Relaxed structures: TaV

Films of TaV with (100) faces were cut to different thicknesses. Each has the bulk's composition, and bare surfaces. The in-plane lattice was held at the bulk's, and all atoms relaxed.

The (100) surface of TaV (Cmmm), 4.8 Å film, relaxed in PBE (VASP):
6
Lattice="4.3559 0 0 0 4.5943 0 0 0 16.2179" pbc="T T F"
Ta 0 2.297 6.651
V 2.178 0 6.799
Ta 0 0 8.109
V 2.178 2.297 8.109
V 2.178 0 9.419
Ta 0 2.297 9.567

The (100) surface of TaV (Cmmm), 6.4 Å film, relaxed in PBE (VASP):
8
Lattice="4.3559 0 0 0 4.5943 0 0 0 17.8269" pbc="T T F"
Ta 0 2.297 6.564
V 2.178 0 6.764
Ta 0 0 8.108
V 2.178 2.297 8.113
V 2.178 0 9.714
Ta 0 2.297 9.719
V 2.178 2.297 11.063
Ta 0 0 11.262

The (100) surface of TaV (Cmmm), 8.0 Å film, relaxed in PBE (VASP):
10
Lattice="4.3559 0 0 0 4.5943 0 0 0 19.4358" pbc="T T F"
Ta 0 2.297 6.621
V 2.178 0 6.804
Ta 0 0 8.103
V 2.178 2.297 8.076
V 2.178 0 9.718
Ta 0 2.297 9.718
Ta 0 0 11.333
V 2.178 2.297 11.36
V 2.178 0 12.632
Ta 0 2.297 12.815

The (100) surface of TaV (Cmmm), 9.7 Å film, relaxed in PBE (VASP):
12
Lattice="4.3559 0 0 0 4.5943 0 0 0 21.0448" pbc="T T F"
Ta 0 2.297 6.615
V 2.178 0 6.785
Ta 0 0 8.109
V 2.178 2.297 8.094
V 2.178 0 9.689
Ta 0 2.297 9.686
Ta 0 0 11.359
V 2.178 2.297 11.355
Ta 0 2.297 12.935
V 2.178 0 12.95
V 2.178 2.297 14.26
Ta 0 0 14.43
